Relaxed structures from a DFT study of K on Al's site in AlAs (F-43m)

They can include metastable forms and reference structures, such as a clean host or a free molecule. Learned potentials proposed many of the starting structures, and made any amorphous part.

A periodic cell (Al63As64K, charge +2), relaxed in r2SCAN:
128
Lattice="-11.3574 0 11.3574 0 11.3574 11.3574 -11.3574 11.3574 0" pbc="T T T"
Al -5.618 5.595 0.046
Al -2.945 0.052 2.944
Al -5.679 2.831 2.862
Al -0.052 2.87 2.889
Al -8.508 5.665 2.853
Al -2.841 5.658 2.862
Al -5.669 8.485 2.856
Al -8.453 11.337 2.909
Al -11.362 8.392 2.974
As -4.253 4.239 4.279
As -7.091 7.077 4.272
As -9.941 9.917 4.273
As -12.773 12.753 4.303
Al -8.502 2.834 5.685
Al -11.316 5.598 5.746
Al -5.669 5.658 5.695
Al -14.182 8.47 5.739
Al -8.506 8.486 5.695
Al -2.835 8.487 5.688
Al -11.354 11.324 5.717
Al -5.636 11.3 5.725
Al -17.021 11.387 5.7
Al -8.502 14.143 5.709
Al -14.199 14.19 5.71
Al -11.388 16.988 5.681
As -7.088 4.244 7.113
As -9.928 7.078 7.115
As -4.249 7.077 7.113
As -12.767 9.904 7.13
As -7.095 9.905 7.114
As -9.928 12.739 7.125
As -15.595 12.761 7.131
As -12.767 15.587 7.132
Al -8.417 0.054 8.416
Al -0.029 8.426 8.423
Al -8.504 5.664 8.525
Al -16.98 8.469 8.536
Al -11.345 8.48 8.547
Al -5.673 8.489 8.527
Al -14.181 11.33 8.544
Al -8.506 11.317 8.543
Al -5.645 14.136 8.544
Al -17.014 14.195 8.524
Al -11.348 14.159 8.542
Al -14.191 17.016 8.527
Al -8.49 16.955 8.53
Al -14.167 5.618 8.553
As -9.937 4.251 9.93
As -4.261 9.927 9.941
As -18.421 12.756 9.948
As -12.766 7.062 9.958
As -7.091 7.078 9.952
As -15.594 9.903 9.957
As -9.93 9.906 9.958
As -12.762 12.744 9.96
As -7.088 12.74 9.957
As -15.588 15.591 9.952
As -9.924 15.578 9.959
As -12.754 18.436 9.962
Al -8.476 2.875 11.312
Al -2.934 8.429 11.328
Al -2.783 14.125 11.348
Al -17.037 16.993 11.332
Al -11.346 5.648 11.379
Al -19.744 8.391 11.356
Al -14.178 8.479 11.379
Al -8.513 8.486 11.374
Al -17.005 11.326 11.367
Al -11.344 11.322 11.379
Al -5.679 11.32 11.384
Al -14.18 14.162 11.372
Al -8.503 14.155 11.38
Al -11.344 16.991 11.374
K -11.044 22.068 11.675
As -12.792 4.247 12.786
As -15.608 7.073 12.795
As -9.93 7.07 12.792
As -18.447 9.916 12.778
As -12.764 9.905 12.792
As -7.098 9.906 12.797
As -15.596 12.742 12.792
As -9.927 12.745 12.795
As -4.274 12.771 12.783
As -18.416 15.6 12.815
As -12.76 15.58 12.794
As -7.102 15.593 12.795
As -15.652 18.367 12.84
As -9.945 18.459 12.773
As -21.038 13.053 13.04
As -13.235 20.885 13.222
Al -11.349 8.485 14.209
Al -14.178 11.319 14.213
Al -8.509 11.332 14.214
Al -17.01 14.146 14.217
Al -11.341 14.158 14.217
Al -19.879 17.009 14.2
Al -14.186 16.96 14.229
Al -17.063 19.838 14.213
As -12.77 7.073 15.629
As -15.605 9.904 15.624
As -9.925 9.905 15.623
As -12.763 12.742 15.631
As -7.093 12.759 15.629
As -9.925 15.596 15.618
As -18.443 18.393 15.633
As -18.394 12.743 15.682
As -21.263 15.595 15.66
As -15.602 15.555 15.652
As -12.798 18.337 15.719
As -15.657 21.214 15.693
Al -11.336 11.323 17.041
Al -19.864 19.837 17.013
Al -14.174 14.14 17.073
Al -17.018 16.984 17.059
As -9.938 12.774 18.447
As -21.236 18.361 18.421
As -18.384 21.213 18.418
As -12.777 9.925 18.456
As -15.589 12.721 18.485
As -18.423 15.551 18.473
As -12.76 15.559 18.49
As -15.591 18.386 18.485
Al -14.134 11.372 19.94
Al -11.374 14.129 19.937
As -20.852 20.884 20.839
As -15.587 15.556 21.316
As -18.359 18.333 21.275
As -12.711 12.716 21.365

A periodic cell (Al26As27K, charge -1, atomic moments summing to 0.6 μB), relaxed in r2SCAN:
54
Lattice="-8.5181 0 8.5181 0 8.5181 8.5181 -8.5181 8.5181 0" pbc="T T T"
Al -2.82 2.864 0.051
Al -5.566 5.6 0.08
Al -8.577 5.772 2.836
Al -11.288 8.541 2.801
Al -5.691 2.877 2.899
Al -2.85 5.738 2.891
As -4.278 4.321 4.309
As -7.11 7.159 4.27
As -9.959 9.998 4.289
Al -0.02 5.585 5.594
Al -14.056 8.536 5.581
Al -8.576 2.908 5.73
Al -2.859 2.882 5.722
Al -11.319 5.692 5.69
Al -5.702 5.757 5.72
Al -8.525 8.57 5.69
As -7.102 4.314 7.129
As -9.935 7.143 7.124
As -4.252 7.156 7.131
As -12.806 9.972 7.145
As -7.098 9.977 7.128
As -9.945 12.827 7.142
Al -11.361 8.55 8.543
Al -8.51 11.397 8.544
Al -5.709 2.893 8.601
Al -8.523 5.716 8.555
Al -5.665 8.566 8.555
Al -11.343 14.279 8.598
As -12.752 12.812 9.94
As -9.934 15.674 9.942
As -9.955 4.324 9.991
As -7.096 7.143 9.971
As -12.795 7.16 9.978
As -9.932 9.973 9.967
As -4.266 9.994 9.993
As -15.596 10.059 10.005
As -7.109 12.823 9.984
Al -8.519 2.842 11.347
Al -14.246 8.634 11.367
Al -8.511 8.552 11.399
Al -11.358 11.402 11.39
Al -14.174 14.21 11.351
As -15.594 12.738 12.729
As -12.675 15.629 12.707
As -9.934 7.156 12.84
As -12.768 9.957 12.779
As -9.909 12.825 12.771
As -7.112 9.968 12.851
Al -14.174 11.359 14.205
Al -11.363 8.628 14.256
As -15.022 15.024 15.077
As -10.052 10.118 15.576
As -12.715 12.755 15.629
K -16.593 16.772 16.491

A periodic cell (Al26As27K, charge -1, atomic moments summing to 0.6 μB), relaxed in r2SCAN:
54
Lattice="-8.5181 0 8.5181 0 8.5181 8.5181 -8.5181 8.5181 0" pbc="T T T"
Al -5.666 2.87 2.806
Al -8.48 5.609 2.92
As -4.251 4.312 4.215
As -7.102 7.164 4.219
As -9.944 9.964 4.196
Al -2.844 2.872 5.634
Al -5.666 5.74 5.638
Al -8.509 2.88 5.674
Al -11.395 5.694 5.702
Al -8.54 8.554 5.651
As -7.084 4.336 7.056
As -9.956 7.146 7.08
As -4.248 7.166 7.074
As -12.794 9.99 7.056
As -7.117 9.972 7.081
As -9.945 12.815 7.068
Al -5.707 2.871 8.483
Al -2.958 5.604 8.458
Al -8.527 5.716 8.492
Al -11.39 8.57 8.495
Al -5.687 8.555 8.507
Al -8.542 11.393 8.506
K -0.641 8.438 9.062
As -9.953 4.312 9.913
As -7.117 7.144 9.922
As -12.81 7.161 9.911
As -9.958 9.979 9.925
As -4.226 9.962 9.906
As -12.856 12.766 9.941
As -7.102 12.814 9.908
As -15.535 10.115 9.966
As -10.51 15.024 10.487
Al -8.477 2.91 11.319
Al -11.358 5.755 11.316
Al -14.22 8.634 11.297
Al -5.736 5.698 11.365
Al -8.528 8.572 11.356
Al -11.393 11.371 11.362
Al -3.007 8.51 11.495
As -9.952 7.159 12.765
As -12.817 9.966 12.769
As -7.09 9.994 12.761
As -15.669 12.832 12.8
As -9.968 12.77 12.816
As -12.919 15.629 12.889
Al -8.493 5.778 14.221
Al -11.345 8.631 14.168
Al -14.216 11.404 14.175
Al -5.802 8.529 14.285
As -10.041 10.145 15.456
As -12.846 12.837 15.626
As -15.73 15.711 15.681
Al -11.363 11.438 16.952
Al -14.266 14.302 16.967

A periodic cell (Al63As64K, charge +1, atomic moments summing to 0.5 μB), relaxed in r2SCAN:
128
Lattice="-11.3574 0 11.3574 0 11.3574 11.3574 -11.3574 11.3574 0" pbc="T T T"
Al -5.631 5.641 0.035
K -10.958 10.924 0.485
Al -2.935 0.067 2.922
Al -5.679 2.851 2.856
Al -0.037 2.946 2.921
Al -8.514 5.691 2.856
Al -2.834 5.686 2.854
Al -5.671 8.525 2.857
Al -11.365 8.418 2.97
Al -8.403 11.37 2.967
As -4.255 4.268 4.272
As -7.094 7.11 4.27
As -9.943 9.954 4.273
As -12.767 12.785 4.281
Al -5.677 0.03 5.698
Al -8.517 2.85 5.683
Al -11.337 5.628 5.743
Al -5.675 5.684 5.692
Al -0.022 5.685 5.707
Al -14.193 8.51 5.728
Al -8.508 8.521 5.696
Al -2.837 8.527 5.691
Al -11.354 11.367 5.714
Al -14.198 14.213 5.7
Al -8.504 14.203 5.726
Al -5.622 11.344 5.751
As -7.097 4.266 7.104
As -9.931 7.107 7.109
As -4.256 7.107 7.109
As -12.769 9.942 7.122
As -7.094 9.936 7.121
As -15.603 12.785 7.117
As -9.931 12.782 7.127
As -12.78 15.621 7.13
Al -8.451 0.072 8.431
Al -0.046 8.47 8.443
Al -5.666 2.856 8.517
Al -14.182 5.665 8.548
Al -8.514 5.686 8.522
Al -2.85 5.684 8.532
Al -17.009 8.518 8.545
Al -11.348 8.518 8.54
Al -5.675 8.515 8.535
Al -14.187 11.364 8.539
Al -8.508 11.357 8.544
Al -11.354 14.2 8.544
Al -8.508 17.02 8.544
Al -5.654 14.19 8.551
As -9.956 4.277 9.925
As -4.266 9.958 9.942
As -18.438 12.786 9.943
As -12.769 7.104 9.956
As -7.096 7.096 9.952
As -15.605 9.946 9.961
As -9.929 9.938 9.955
As -12.769 12.779 9.96
As -7.092 12.779 9.962
As -15.612 15.618 9.954
As -9.935 15.621 9.966
As -12.776 18.464 9.959
Al -8.46 2.932 11.292
Al -2.947 8.45 11.328
Al -11.347 5.688 11.378
Al -5.687 5.668 11.354
Al -19.778 8.443 11.37
Al -14.181 8.522 11.378
Al -8.515 8.514 11.373
Al -17.017 11.37 11.372
Al -11.347 11.355 11.374
Al -5.681 11.353 11.384
Al -14.191 14.196 11.372
Al -8.511 14.194 11.381
Al -11.362 17.033 11.376
As -12.786 4.271 12.777
As -15.609 7.111 12.796
As -9.932 7.105 12.797
As -12.767 9.943 12.797
As -7.101 9.935 12.796
As -18.456 9.961 12.788
As -15.607 12.783 12.798
As -9.932 12.776 12.796
As -4.266 12.804 12.776
As -18.43 15.637 12.819
As -12.774 15.615 12.796
As -7.102 15.625 12.797
As -15.661 18.404 12.826
As -9.948 18.481 12.785
As -20.919 13.18 13.141
As -13.189 20.935 13.164
Al -11.352 8.521 14.215
Al -14.183 11.36 14.215
Al -8.514 11.357 14.215
Al -17.011 14.196 14.228
Al -11.352 14.191 14.214
Al -14.198 17.005 14.229
Al -19.877 17.053 14.221
Al -17.061 19.871 14.22
As -12.776 7.107 15.633
As -15.61 9.944 15.629
As -9.933 9.941 15.632
As -12.772 12.782 15.636
As -7.097 12.785 15.629
As -9.934 15.624 15.621
As -18.452 18.448 15.646
As -18.373 12.795 15.72
As -15.611 15.609 15.657
As -21.275 15.66 15.689
As -12.795 18.378 15.714
As -15.649 21.271 15.676
Al -8.521 8.518 17.041
Al -11.35 11.357 17.047
Al -14.186 14.187 17.076
Al -17.029 17.036 17.069
As -21.274 18.422 18.449
As -18.416 21.274 18.441
As -12.793 9.965 18.467
As -15.585 12.771 18.507
As -9.955 12.807 18.456
As -18.437 15.613 18.492
As -12.769 15.595 18.499
As -15.606 18.448 18.491
Al -11.411 14.146 19.944
Al -14.137 11.417 19.957
As -20.951 20.986 20.934
As -15.587 15.6 21.326
As -18.387 18.398 21.304
As -12.694 12.707 21.394
Al -14.136 14.148 22.678

A periodic cell (Al26As27K, charge +1, atomic moments summing to 0.5 μB), relaxed in r2SCAN:
54
Lattice="-8.5181 0 8.5181 0 8.5181 8.5181 -8.5181 8.5181 0" pbc="T T T"
Al -2.82 0.017 2.826
Al -2.787 5.483 2.788
Al -8.392 5.715 2.79
Al -5.464 8.343 3.003
As -4.226 4.128 4.243
As -9.853 9.892 4.235
As -6.998 7.022 4.341
Al -11.344 5.763 5.642
Al -2.881 8.113 5.604
Al -5.703 5.436 5.696
Al -8.455 8.485 5.685
Al -11.291 11.277 5.673
As -7.157 4.026 7.13
As -4.336 6.929 7.094
As -9.882 7.08 7.101
As -12.727 9.882 7.095
As -7.053 9.947 7.068
As -9.886 12.743 7.061
Al -8.503 5.587 8.485
Al -14.289 5.844 8.52
Al -11.304 8.489 8.527
Al -5.686 8.472 8.472
Al -8.476 11.353 8.506
Al -11.293 14.142 8.468
Al -14.059 11.292 8.573
K -8.854 0.933 8.66
As -9.874 4.074 9.856
As -7.104 7.055 9.883
As -9.906 9.941 9.922
As -4.239 9.896 9.857
As -12.734 12.837 9.92
As -7.04 12.771 9.908
As -12.663 7.033 9.977
As -10.019 15.474 10.021
As -15.015 10.178 10.501
Al -5.65 5.719 11.342
Al -8.514 8.474 11.308
Al -5.667 11.291 11.31
Al -11.25 11.465 11.283
Al -16.891 11.387 11.489
As -9.892 6.952 12.68
As -7.103 9.886 12.731
As -9.897 12.932 12.691
As -15.597 12.919 12.833
As -12.788 15.677 12.761
As -12.534 10.195 12.981
Al -8.591 11.359 13.979
Al -14.223 11.495 14.248
Al -14.24 17.02 14.242
Al -16.963 14.279 14.302
As -10.678 10.263 14.847
As -12.867 13.005 15.606
As -15.723 15.791 15.717
Al -11.571 11.458 16.904

A periodic cell (Al63As64K, charge +1, atomic moments summing to 0.5 μB), relaxed in r2SCAN:
128
Lattice="-11.3574 0 11.3574 0 11.3574 11.3574 -11.3574 11.3574 0" pbc="T T T"
Al -5.773 5.824 0.065
Al -2.85 5.612 2.803
Al -8.526 5.715 2.842
Al -5.666 8.534 2.881
Al -11.382 14.231 2.94
Al -8.335 11.305 3.039
As -4.262 4.231 4.255
As -7.085 7.108 4.283
As -9.921 9.936 4.294
As -12.797 12.745 4.262
Al -11.307 5.802 5.614
Al -5.7 0.018 5.688
Al -5.688 5.647 5.68
Al -2.821 8.401 5.655
Al -8.487 8.531 5.704
Al -14.205 8.561 5.669
Al -11.341 11.369 5.694
Al -14.194 14.182 5.686
Al -8.503 14.21 5.738
Al -11.358 17.04 5.728
Al -5.576 11.254 5.793
As -7.112 4.23 7.103
As -4.261 7.045 7.108
As -9.907 7.125 7.131
As -12.773 9.957 7.104
As -15.618 12.776 7.103
As -9.93 12.788 7.123
As -12.78 15.604 7.113
As -7.064 9.929 7.182
Al -8.569 5.602 8.52
Al -14.22 5.791 8.507
Al -5.716 8.395 8.55
Al -11.35 8.546 8.524
Al -17.067 8.568 8.531
Al -2.874 10.926 8.506
Al -14.193 11.369 8.528
Al -8.515 11.381 8.549
Al -17.033 14.183 8.525
Al -11.35 14.21 8.543
Al -14.178 17.021 8.55
Al -5.746 14.334 8.609
Al -8.527 17.081 8.558
Al -11.273 19.884 8.608
As -10.041 4.144 9.928
As -18.457 12.749 9.921
As -12.773 12.787 9.95
As -15.616 15.601 9.949
As -7.161 7.008 9.965
As -12.771 7.133 9.953
As -4.337 9.789 10.018
As -15.62 9.961 9.951
As -9.93 9.95 9.954
As -7.095 12.804 9.961
As -9.938 15.638 9.957
As -12.775 18.462 9.957
K -11.664 0.933 11.238
Al -11.387 5.653 11.341
Al -19.958 8.62 11.342
Al -19.804 14.211 11.329
Al -3.116 14.3 11.278
Al -14.2 8.55 11.372
Al -8.537 8.494 11.36
Al -5.705 11.345 11.366
Al -17.034 11.371 11.383
Al -11.354 11.374 11.368
Al -14.184 14.205 11.374
Al -8.525 14.227 11.379
Al -17.021 17.015 11.373
Al -11.349 17.063 11.382
Al -14.148 19.841 11.468
As -12.8 4.152 12.692
As -15.596 7.133 12.818
As -9.961 7.066 12.767
As -18.435 9.944 12.81
As -7.119 9.918 12.777
As -12.77 9.954 12.792
As -4.266 12.747 12.772
As -15.608 12.788 12.796
As -9.936 12.791 12.786
As -18.443 15.621 12.817
As -12.773 15.635 12.79
As -7.105 15.646 12.796
As -15.643 18.434 12.801
As -9.938 18.498 12.79
As -12.775 21.317 12.772
As -20.88 13.059 13.2
Al -8.525 5.69 14.209
Al -11.366 8.5 14.189
Al -8.531 11.349 14.192
Al -14.178 11.381 14.208
Al -16.996 14.204 14.23
Al -11.346 14.223 14.197
Al -5.693 14.189 14.188
Al -14.174 17.071 14.208
Al -17.042 19.876 14.208
Al -11.39 19.936 14.162
Al -14.192 22.626 14.19
As -12.761 7.019 15.57
As -9.951 9.924 15.606
As -12.768 12.805 15.628
As -7.118 12.778 15.607
As -9.931 15.644 15.618
As -15.62 15.671 15.621
As -18.476 18.471 15.621
As -12.773 18.526 15.603
As -15.663 21.319 15.634
As -15.545 9.932 15.661
As -21.275 15.644 15.667
As -18.283 12.802 15.81
Al -11.363 11.35 17.02
Al -8.537 14.19 17.027
Al -14.119 14.329 16.986
Al -17.041 17.083 17.047
Al -8.528 8.527 17.051
As -12.719 9.803 18.392
As -12.779 15.826 18.361
As -18.474 21.324 18.446
As -9.954 12.752 18.451
As -18.471 15.68 18.47
As -21.295 18.467 18.473
As -15.646 18.528 18.45
As -15.388 13.036 18.702
Al -11.454 14.272 19.633
Al -19.92 22.646 19.909
As -13.578 13.128 20.516
As -15.743 15.847 21.304
As -18.511 18.551 21.321
As -21.366 21.398 21.353

A periodic cell (Al26As27K, charge +2), relaxed in HSE06:
54
Lattice="-8.5181 0 8.5181 0 8.5181 8.5181 -8.5181 8.5181 0" pbc="T T T"
Al -2.747 2.936 0.306
Al -7.972 5.633 2.802
Al -5.516 2.725 2.985
Al -11.295 8.412 3.051
As -4.156 4.256 4.334
As -6.928 7.131 4.337
As -9.857 9.93 4.294
Al -8.53 3.232 5.462
Al -5.746 11.29 5.549
Al -11.424 5.84 5.632
Al -8.473 8.494 5.697
Al -11.295 11.316 5.738
Al -5.523 5.7 5.761
Al -14.261 8.525 5.809
As -7.104 4.36 7.075
As -9.943 7.118 7.087
As -7.033 9.91 7.106
As -12.788 9.954 7.131
As -9.869 12.758 7.139
As -4.111 7.159 7.194
K -0.917 8.208 8.096
Al -5.879 2.708 8.484
Al -8.509 5.75 8.525
Al -11.355 8.527 8.513
Al -8.471 11.304 8.518
Al -14.003 5.572 8.59
Al -5.624 8.526 8.562
Al -11.413 13.982 8.573
As -15.87 9.781 9.73
As -13.014 12.717 9.841
As -9.937 9.955 9.938
As -6.847 12.556 9.909
As -12.684 7.065 9.966
As -7.115 7.178 9.959
As -4.099 9.821 10.021
As -9.83 4.378 10.074
As -10.114 14.906 10.586
Al -14.334 8.52 11.118
Al -11.517 11.334 11.18
Al -5.747 5.684 11.341
Al -16.949 11.258 11.296
Al -8.524 8.583 11.402
Al -11.279 5.751 11.498
As -10.225 13.099 12.387
As -12.948 9.916 12.546
As -15.658 12.76 12.725
As -12.944 15.683 12.798
As -9.868 7.202 12.926
As -7.162 10.004 12.886
Al -11.54 8.646 14.03
Al -16.943 14.158 14.239
As -10.58 10.789 15.07
As -12.514 12.505 15.371
As -15.37 15.35 15.655

A periodic cell (Al26As27K, charge +1, net moment 1 μB), relaxed in HSE06:
54
Lattice="-8.5181 0 8.5181 0 8.5181 8.5181 -8.5181 8.5181 0" pbc="T T T"
Al -5.755 3.029 2.807
Al -2.897 0.478 2.872
Al -8.618 5.638 3.084
As -4.278 4.36 4.253
As -7.13 7.164 4.269
As -9.901 10.125 4.363
Al -5.431 0.142 5.406
Al -2.831 3.038 5.739
Al -11.259 5.553 5.714
Al -5.71 5.732 5.691
Al -8.542 8.552 5.699
Al -5.671 11.323 5.653
As -12.719 9.981 7.043
As -7.094 4.246 7.07
As -9.932 7.088 7.082
As -4.291 7.169 7.109
As -7.14 10.002 7.111
As -9.922 12.996 7.192
Al -5.802 2.703 8.473
Al -11.252 2.796 8.461
Al -8.517 5.645 8.495
Al -14.056 5.671 8.474
Al -11.341 8.526 8.479
Al -5.725 8.553 8.516
Al -8.547 11.433 8.523
Al -3.091 5.663 8.607
K -8.58 15.863 8.64
As -15.747 9.849 9.848
As -9.959 4.288 9.933
As -7.106 7.088 9.906
As -12.78 7.164 9.918
As -9.929 9.954 9.903
As -4.383 10.121 9.872
As -12.876 12.58 9.893
As -7.206 12.985 9.9
As -10.667 15.362 10.665
Al -5.734 5.559 11.233
Al -8.496 2.821 11.252
Al -11.361 5.737 11.334
Al -8.5 8.527 11.314
Al -14.262 8.595 11.303
Al -11.385 11.283 11.366
As -12.542 15.365 12.52
As -9.947 7.171 12.749
As -7.066 9.978 12.693
As -15.612 12.721 12.73
As -12.79 9.881 12.787
As -9.912 12.567 12.869
Al -8.51 5.698 14.046
Al -11.301 8.603 14.265
Al -8.501 11.201 14.314
As -15.064 15.341 15.042
As -12.731 12.695 15.596
As -9.82 9.805 15.767

A periodic cell (Al26As27K), relaxed in HSE06:
54
Lattice="-8.5181 0 8.5181 0 8.5181 8.5181 -8.5181 8.5181 0" pbc="T T T"
Al -5.738 3.038 2.788
Al -2.946 0.363 2.923
Al -8.616 5.664 3.044
As -4.268 4.369 4.25
As -7.123 7.166 4.266
As -9.921 10.088 4.339
Al -5.535 0.263 5.522
Al -2.804 3.042 5.722
Al -11.304 5.586 5.722
Al -5.717 5.728 5.696
Al -8.545 8.553 5.697
As -7.103 4.244 7.085
As -9.938 7.098 7.093
As -4.288 7.166 7.102
As -7.132 10.003 7.108
As -12.699 10.051 7.086
As -9.895 13.01 7.157
Al -14.032 5.692 8.423
Al -8.525 5.648 8.506
Al -11.34 8.547 8.49
Al -5.72 8.553 8.521
Al -14.33 11.235 8.533
Al -8.534 11.454 8.514
Al -3.06 5.672 8.602
K -8.566 15.826 8.561
As -15.77 9.776 9.793
As -9.949 4.254 9.93
As -7.111 7.098 9.918
As -12.772 7.164 9.917
As -9.926 9.988 9.909
As -4.362 10.087 9.897
As -12.881 12.628 9.912
As -7.173 13.002 9.879
As -10.609 15.355 10.598
Al -8.475 2.755 11.228
Al -5.738 5.588 11.286
Al -11.339 5.734 11.321
Al -8.506 8.546 11.321
Al -14.267 8.614 11.285
Al -11.388 11.321 11.374
As -7.099 10.046 12.683
As -15.638 12.669 12.691
As -12.707 15.462 12.691
As -9.935 7.166 12.753
As -12.789 9.888 12.773
As -9.926 12.624 12.869
Al -8.436 5.699 14.015
Al -14.184 11.337 14.165
Al -11.303 8.612 14.251
Al -8.548 11.229 14.316
As -15.051 15.413 15.037
As -12.708 12.665 15.62
As -9.809 9.769 15.755
Al -11.242 11.269 16.975

A periodic cell (Al26As27K, charge -1, net moment 1 μB), relaxed in HSE06:
54
Lattice="-8.5181 0 8.5181 0 8.5181 8.5181 -8.5181 8.5181 0" pbc="T T T"
Al -5.707 2.948 2.806
Al -2.9 0.173 2.882
Al -8.576 5.63 2.98
As -4.266 4.337 4.245
As -7.116 7.147 4.247
As -9.927 10.038 4.274
Al -5.62 0.161 5.604
Al -2.824 2.951 5.688
Al -5.708 5.722 5.685
Al -8.54 8.554 5.67
As -7.108 4.265 7.088
As -9.944 7.121 7.087
As -4.271 7.146 7.094
As -12.754 10.035 7.099
As -7.113 9.984 7.092
As -9.917 12.911 7.114
Al -14.072 5.658 8.449
Al -8.524 5.681 8.507
Al -11.361 8.555 8.492
Al -5.692 8.553 8.52
Al -8.527 11.418 8.507
Al -5.792 2.771 8.559
Al -2.996 5.638 8.556
K -8.555 16.002 8.569
As -15.733 9.839 9.826
As -9.944 4.27 9.925
As -7.104 7.12 9.927
As -12.785 7.151 9.918
As -9.939 9.983 9.921
As -4.296 10.035 9.908
As -12.877 12.693 9.929
As -7.132 12.906 9.898
As -10.48 15.247 10.464
Al -8.466 2.787 11.248
Al -11.346 5.729 11.325
Al -5.683 5.685 11.348
Al -14.258 8.619 11.293
Al -8.51 8.554 11.342
Al -11.386 11.359 11.371
As -7.116 10.03 12.737
As -15.622 12.714 12.688
As -9.939 7.152 12.763
As -12.786 9.912 12.77
As -12.776 15.66 12.763
As -9.945 12.687 12.865
Al -8.469 5.665 14.054
Al -11.311 8.616 14.242
Al -14.183 11.366 14.166
Al -11.362 14.199 14.187
Al -8.576 11.279 14.298
As -15.165 15.336 15.145
As -12.702 12.708 15.606
As -9.84 9.825 15.721
Al -11.261 11.297 16.968

A periodic cell (Al26As27K, charge -2), relaxed in HSE06:
54
Lattice="-8.5181 0 8.5181 0 8.5181 8.5181 -8.5181 8.5181 0" pbc="T T T"
Al -0.037 2.852 2.869
As -4.299 4.255 4.22
As -7.133 7.1 4.202
As -10.011 9.891 4.204
Al -2.881 2.81 5.638
Al -5.708 5.691 5.647
Al -8.554 8.508 5.639
Al -0.018 5.683 5.677
As -12.832 9.891 7.027
As -7.11 4.249 7.066
As -9.963 7.076 7.074
As -4.263 7.1 7.067
As -7.126 9.917 7.074
As -9.985 12.77 7.053
Al -5.646 2.855 8.485
Al -8.534 5.651 8.503
Al -2.839 5.686 8.503
Al -11.397 8.508 8.483
Al -5.694 8.491 8.499
Al -8.561 11.352 8.476
K -16.36 8.544 9.181
As -9.973 4.249 9.925
As -12.836 7.098 9.902
As -7.109 7.064 9.928
As -9.962 9.917 9.912
As -4.291 9.933 9.914
As -12.733 12.781 9.86
As -7.151 12.803 9.885
As -10.078 15.533 9.98
As -14.964 10.601 10.592
Al -11.391 5.69 11.328
Al -2.914 8.424 11.316
Al -8.538 8.49 11.345
Al -11.381 11.349 11.347
Al -5.735 11.361 11.303
Al -14.229 14.084 11.328
Al -8.639 14.172 11.332
Al -14.056 8.562 11.498
As -7.123 9.933 12.748
As -12.825 15.552 12.728
As -9.972 7.099 12.773
As -9.937 12.719 12.801
As -15.698 12.777 12.818
As -12.637 9.925 12.917
Al -5.719 8.424 14.121
Al -14.21 11.348 14.171
Al -8.582 11.277 14.244
Al -11.389 14.158 14.165
Al -11.214 8.565 14.341
As -15.569 15.524 15.467
As -12.753 12.717 15.614
As -9.783 9.865 15.774
Al -14.221 14.168 16.914
Al -11.313 11.276 16.973

A periodic cell (Al26As27K, charge -1, net moment 1 μB), relaxed in HSE06:
54
Lattice="-8.5181 0 8.5181 0 8.5181 8.5181 -8.5181 8.5181 0" pbc="T T T"
K -8.398 8.429 0.945
As -9.912 9.904 4.134
As -4.258 4.257 4.203
As -7.121 7.118 4.157
Al -2.814 2.808 5.579
Al -5.692 5.695 5.593
Al -8.521 8.515 5.627
As -7.102 4.279 7.016
As -4.275 7.112 7.024
As -12.757 9.918 7
As -9.92 12.755 7.007
As -9.93 7.098 7.062
As -7.103 9.931 7.062
Al -5.632 2.868 8.373
Al -2.91 5.591 8.36
Al -8.504 5.671 8.485
Al -11.357 8.525 8.478
Al -5.685 8.497 8.488
Al -8.533 11.35 8.482
As -9.935 4.27 9.905
As -12.775 7.106 9.9
As -7.1 7.092 9.922
As -9.93 9.925 9.915
As -4.263 9.938 9.884
As -12.774 12.75 9.903
As -7.099 12.782 9.88
As -10.402 15.126 10.237
As -15.09 10.443 10.319
Al -11.34 5.701 11.329
Al -5.691 11.346 11.31
Al -14.2 14.171 11.339
Al -8.465 2.952 11.373
Al -8.51 8.512 11.362
Al -2.955 8.468 11.362
Al -14.05 8.565 11.414
Al -11.349 11.337 11.352
Al -8.552 14.053 11.398
As -9.927 7.101 12.783
As -7.088 9.943 12.767
As -9.93 12.687 12.846
As -15.614 12.836 12.835
As -12.831 15.596 12.811
As -12.67 9.93 12.868
Al -14.173 11.363 14.184
Al -11.364 14.168 14.187
Al -16.967 14.275 14.24
Al -14.262 16.972 14.212
Al -11.228 8.574 14.285
Al -8.562 11.248 14.262
As -12.757 12.76 15.629
As -9.825 9.863 15.747
As -15.641 15.672 15.658
Al -14.212 14.226 16.938
Al -11.3 11.313 16.957

A periodic cell (Al26As27K, charge +2), relaxed in DD-RSH-CAM:
54
Lattice="-8.5181 0 8.5181 0 8.5181 8.5181 -8.5181 8.5181 0" pbc="T T T"
Al -2.744 2.936 0.279
Al -7.983 5.622 2.82
Al -5.506 2.719 2.98
Al -11.284 8.414 3.047
As -4.153 4.255 4.33
As -6.922 7.132 4.341
As -9.854 9.936 4.298
Al -8.521 3.225 5.465
Al -11.423 5.846 5.64
Al -5.75 11.299 5.56
Al -8.471 8.493 5.699
Al -11.292 11.322 5.741
Al -5.513 5.7 5.762
Al -14.254 8.539 5.811
As -7.095 4.361 7.075
As -9.94 7.123 7.094
As -7.036 9.91 7.111
As -12.782 9.963 7.137
As -9.868 12.764 7.145
As -4.103 7.162 7.192
K -0.922 8.194 8.085
Al -5.888 2.702 8.486
Al -8.506 5.747 8.524
Al -11.357 8.525 8.52
Al -8.474 11.304 8.524
Al -13.994 5.564 8.601
Al -5.619 8.524 8.558
Al -11.42 13.982 8.579
As -15.889 9.764 9.708
As -13.026 12.714 9.845
As -9.939 9.953 9.941
As -6.851 12.553 9.916
As -12.688 7.07 9.977
As -7.112 7.178 9.954
As -4.09 9.818 10.011
As -9.83 4.374 10.07
As -10.115 14.906 10.581
Al -14.347 8.525 11.113
Al -11.519 11.338 11.184
Al -5.747 5.69 11.344
Al -16.951 11.247 11.284
Al -8.522 8.58 11.398
Al -11.275 5.751 11.496
As -10.229 13.098 12.401
As -12.961 9.924 12.547
As -15.663 12.755 12.715
As -12.941 15.692 12.798
As -9.867 7.206 12.925
As -7.157 9.998 12.881
Al -11.54 8.652 14.025
Al -16.953 14.154 14.229
As -10.561 10.774 15.057
As -12.551 12.546 15.392
As -15.354 15.337 15.642
